Relaxed structures: PrCuO2

A uniaxial stress strained PrCuO2 along [1-100]. Positive strain is tensile. The atoms and the rest of the lattice relaxed, so that the only stress is the imposed one.

PrCuO2 (R-3m), -2% uniaxial strain along [1-100], spin-polarized, relaxed in PBE (VASP):
{"group": "C2/m", "cell": {"a": 6.358, "b": 3.781, "c": 6.1, "beta": 109.98}, "sites": [["Cu", "2a", 0, 0, 0], ["O", "4i", 0.1054, 0, 0.318], ["Pr", "2d", 0, 0.5, 0.5]]}

PrCuO2 (R-3m), -1% uniaxial strain along [1-100], spin-polarized, relaxed in PBE (VASP):
{"group": "C2/m", "cell": {"a": 6.423, "b": 3.77, "c": 6.1, "beta": 110.38}, "sites": [["Cu", "2a", 0, 0, 0], ["O", "4i", 0.1061, 0, 0.3188], ["Pr", "2d", 0, 0.5, 0.5]]}

PrCuO2 (R-3m), +2% uniaxial strain along [1-100], spin-polarized, relaxed in PBE (VASP):
{"group": "C2/m", "cell": {"a": 6.618, "b": 3.722, "c": 6.098, "beta": 111.29}, "sites": [["Cu", "2a", 0, 0, 0], ["O", "4i", 0.107, 0, 0.3206], ["Pr", "2d", 0, 0.5, 0.5]]}

PrCuO2 (R-3m), +2% uniaxial strain along [1-100], other dimensions held, spin-polarized, relaxed in PBE (VASP):
{"group": "C2/m", "cell": {"a": 6.618, "b": 3.746, "c": 6.123, "beta": 111.12}, "sites": [["Cu", "2a", 0, 0, 0], ["O", "4i", 0.1066, 0, 0.3201], ["Pr", "2d", 0, 0.5, 0.5]]}
